Relaxed structures: KCdSbCl6

Films of KCdSbCl6 with (11-20) faces were cut to different thicknesses. Each has the bulk's composition, and bare surfaces. Indices refer to the conventional cell of the ordered crystal (P312). The in-plane lattice was held at the bulk's, and all atoms relaxed.

KCdSbCl6 (P312), relaxed in PBEsol:
{"group": "P312", "cell": {"a": 6.834, "c": 6.797}, "sites": [["Cd", "1d", "1/3", "2/3", 0.5], ["Cl", "6l", 0.0043, 0.3708, 0.2784], ["K", "1a", 0, 0, 0], ["Sb", "1f", "2/3", "1/3", 0.5]]}

The (11-20) surface of KCdSbCl6 (P312), 3.4 Å film, relaxed in r2SCAN:
9
Lattice="6.7879 0 0 0 11.9245 0 0 0 15.5627" pbc="T T F"
Cl 4.297 0.125 6.223
Cl 1.713 3.341 6.632
Cl 1.702 8.52 6.938
Cd 3.394 2.056 7.781
K 0 5.574 7.781
Sb 3.394 10.134 7.781
Cl 5.086 8.52 8.624
Cl 5.075 3.341 8.931
Cl 2.491 0.125 9.339

The (11-20) surface of KCdSbCl6 (P312), 3.4 Å film, relaxed in PBEsol:
9
Lattice="6.7969 0 0 0 11.836 0 0 0 15.5627" pbc="T T F"
Cl 4.249 0.135 6.206
Cl 1.713 3.304 6.647
Cl 1.682 8.472 6.977
Cd 3.398 2.044 7.781
K 0 5.493 7.781
Sb 3.398 10.069 7.781
Cl 5.115 8.472 8.586
Cl 5.084 3.304 8.916
Cl 2.548 0.135 9.357

The (11-20) surface of KCdSbCl6 (P312), 3.4 Å film, relaxed in HSE06:
9
Lattice="6.9195 0 0 0 11.9771 0 0 0 15.5627" pbc="T T F"
Cl 4.331 0.129 6.206
Cl 1.774 3.351 6.643
Cl 1.766 8.588 6.969
Cd 3.46 2.064 7.781
K 0 5.527 7.781
Sb 3.46 10.193 7.781
Cl 5.154 8.588 8.593
Cl 5.146 3.351 8.919
Cl 2.589 0.129 9.357

The (11-20) surface of KCdSbCl6 (P312), 6.8 Å film, relaxed in r2SCAN:
18
Lattice="6.7879 0 0 0 11.9245 0 0 0 18.9795" pbc="T T F"
Cl 1.316 3.548 6.534
Cl 1.222 11.499 7.229
Cl 1.812 8.02 7.26
Sb 3.19 9.95 7.651
Cd 2.446 1.938 7.88
Cl 4.55 0.663 7.953
K 0.383 5.515 8.72
Cl 5.236 8.296 8.737
Cl 4.121 4.23 8.988
Cl 2.667 10.192 9.991
Cl 1.552 2.334 10.243
K 6.405 11.477 10.259
Cl 2.238 6.625 11.027
Cd 4.342 7.9 11.099
Sb 3.598 3.988 11.329
Cl 4.976 2.058 11.719
Cl 5.566 5.537 11.75
Cl 5.472 9.51 12.445

The (11-20) surface of KCdSbCl6 (P312), 6.8 Å film, relaxed in PBEsol:
18
Lattice="6.7969 0 0 0 11.836 0 0 0 18.9795" pbc="T T F"
Cl 1.401 3.552 6.623
Cl 1.637 8.01 7.151
Cl 1.156 11.506 7.305
Sb 3.091 9.878 7.657
Cl 4.507 0.547 7.999
Cd 2.472 1.919 7.962
Cl 5.093 8.207 8.63
K 0.384 5.549 8.679
Cl 4.26 4.094 8.979
Cl 2.537 10.012 10.001
Cl 1.704 2.289 10.35
K 6.413 11.467 10.301
Cl 2.29 6.465 10.98
Cd 4.325 7.837 11.018
Sb 3.706 3.96 11.323
Cl 5.64 5.588 11.674
Cl 5.16 2.092 11.828
Cl 5.396 9.47 12.356

The (11-20) surface of KCdSbCl6 (P312), 10.3 Å film, relaxed in r2SCAN:
27
Lattice="6.7879 0 0 0 11.9245 0 0 0 22.3963" pbc="T T F"
Cl 2.32 3.36 5.993
Cl 1.579 8.167 6.94
Cl 1.474 11.735 7.042
K 0.538 5.175 7.697
Sb 3.056 9.938 7.735
Cd 3.026 2.003 7.837
Cl 4.547 0.29 8.802
Cl 4.61 4.05 8.856
Cl 4.762 8.204 9.115
Cl 1.417 2.576 9.774
Cl 1.921 9.919 9.911
Cl 1.843 5.951 10.442
K 0 0.249 11.198
Sb 3.394 4.062 11.198
Cd 3.394 7.97 11.198
Cl 4.945 5.951 11.954
Cl 4.867 9.919 12.485
Cl 5.371 2.576 12.622
Cl 2.026 8.204 13.281
Cl 2.178 4.05 13.54
Cl 2.241 0.29 13.594
Cd 3.762 2.003 14.559
K 6.25 5.175 14.699
Sb 3.732 9.938 14.661
Cl 5.314 11.735 15.354
Cl 5.209 8.167 15.457
Cl 4.468 3.36 16.403

The (11-20) surface of KCdSbCl6 (P312), 10.3 Å film, relaxed in PBEsol:
27
Lattice="6.7969 0 0 0 11.836 0 0 0 22.3963" pbc="T T F"
Cl 2.359 3.366 6.065
Cl 1.53 8.113 6.956
Cl 1.467 11.7 7.095
K 0.561 5.138 7.732
Sb 3.041 9.865 7.761
Cd 3.051 1.967 7.861
Cl 4.564 0.228 8.753
Cl 4.677 3.931 8.898
Cl 4.728 8.167 9.103
Cl 1.5 2.546 9.837
Cl 1.917 9.852 9.945
Cl 1.842 5.952 10.435
K 0 0.256 11.198
Sb 3.398 4.044 11.198
Cd 3.398 7.921 11.198
Cl 4.955 5.952 11.961
Cl 4.88 9.852 12.451
Cl 5.297 2.546 12.559
Cl 2.068 8.167 13.293
Cl 2.12 3.931 13.498
Cl 2.233 0.228 13.643
Cd 3.746 1.967 14.535
Sb 3.756 9.865 14.635
K 6.236 5.138 14.664
Cl 5.33 11.7 15.301
Cl 5.267 8.113 15.44
Cl 4.438 3.366 16.331

The (11-20) surface of KCdSbCl6 (P312), 10.3 Å film, relaxed in HSE06:
27
Lattice="6.9195 0 0 0 11.9771 0 0 0 22.3963" pbc="T T F"
Cl 2.292 3.391 5.99
Cl 1.593 8.205 6.863
Cl 1.524 11.742 6.901
K 0.505 5.196 7.713
Sb 3.046 9.982 7.662
Cd 3.094 2.048 7.797
Cl 4.602 0.293 8.641
Cl 4.677 4.073 8.857
Cl 4.803 8.268 9.155
Cl 1.5 2.548 9.761
Cl 1.928 9.991 9.824
Cl 1.922 5.934 10.445
K 0 0.269 11.198
Sb 3.46 4.074 11.198
Cd 3.46 8.016 11.198
Cl 4.998 5.934 11.952
Cl 5.419 2.548 12.635
Cl 4.992 9.991 12.572
Cl 2.117 8.268 13.241
Cl 2.242 4.073 13.539
Cl 2.317 0.293 13.755
Cd 3.825 2.048 14.6
K 6.415 5.196 14.683
Sb 3.874 9.982 14.734
Cl 5.327 8.205 15.534
Cl 5.395 11.742 15.496
Cl 4.627 3.391 16.406

The (11-20) surface of KCdSbCl6 (P312), 13.7 Å film, relaxed in r2SCAN:
36
Lattice="6.7879 0 0 0 11.9245 0 0 0 25.813" pbc="T T F"
Cl 2.366 3.77 6.585
Cl 1.467 8.334 6.661
Cl 1.652 11.853 6.904
Sb 3.117 9.921 7.492
K 0.188 5.656 7.837
Cd 3.165 1.988 7.965
Cl 4.847 0.199 8.312
Cl 4.834 7.955 8.73
Cl 5.025 3.642 9.4
Cl 2.15 9.932 9.717
Cl 1.928 2.123 10.213
Cl 2.014 6.023 10.289
K 6.491 0.175 10.976
Cd 3.688 7.863 10.994
Sb 3.485 3.991 11.419
Cl 5.002 9.71 12.186
Cl 5.04 5.948 12.252
Cl 4.875 2.274 12.773
Cl 1.913 8.236 13.04
Cl 1.786 3.748 13.627
Cl 1.748 11.91 13.561
Sb 3.303 9.954 14.394
Cd 3.1 1.901 14.819
K 0.297 6.137 14.837
Cl 4.774 0.06 15.524
Cl 4.86 8.086 15.6
Cl 4.638 3.97 16.096
Cl 1.763 9.604 16.413
Cl 1.954 1.993 17.083
Cl 1.941 6.162 17.501
Cd 3.623 7.951 17.848
K 6.6 11.618 17.976
Sb 3.671 3.959 18.322
Cl 5.136 5.891 18.909
Cl 5.321 2.372 19.152
Cl 4.422 9.732 19.228

The (11-20) surface of KCdSbCl6 (P312), 13.7 Å film, relaxed in PBEsol:
36
Lattice="6.7969 0 0 0 11.836 0 0 0 25.813" pbc="T T F"
Cl 2.367 3.731 6.627
Cl 1.453 8.249 6.752
Cl 1.628 11.775 7.003
Sb 3.117 9.841 7.579
K 0.218 5.583 7.898
Cd 3.152 1.959 8
Cl 4.827 0.167 8.319
Cl 4.822 7.95 8.798
Cl 5.046 3.559 9.377
Cl 2.155 9.861 9.809
Cl 1.948 2.112 10.251
Cl 2.054 5.951 10.313
K 6.471 0.204 10.969
Cd 3.683 7.826 11.047
Sb 3.508 3.967 11.41
Cl 5.055 5.937 12.237
Cl 4.974 9.683 12.251
Cl 4.898 2.25 12.804
Cl 1.899 8.168 13.009
Cl 1.742 0.019 13.576
Cl 1.823 3.765 13.562
Sb 3.289 9.885 14.403
Cd 3.114 1.908 14.766
K 0.326 6.122 14.844
Cl 4.743 0.033 15.5
Cl 4.849 8.03 15.562
Cl 4.642 3.943 16.004
Cl 1.751 9.477 16.436
Cl 1.975 2.032 17.015
Cl 1.97 6.085 17.495
Cd 3.645 7.877 17.813
K 6.579 11.501 17.915
Sb 3.68 3.923 18.234
Cl 5.169 5.857 18.81
Cl 5.344 2.331 19.061
Cl 4.43 9.65 19.186
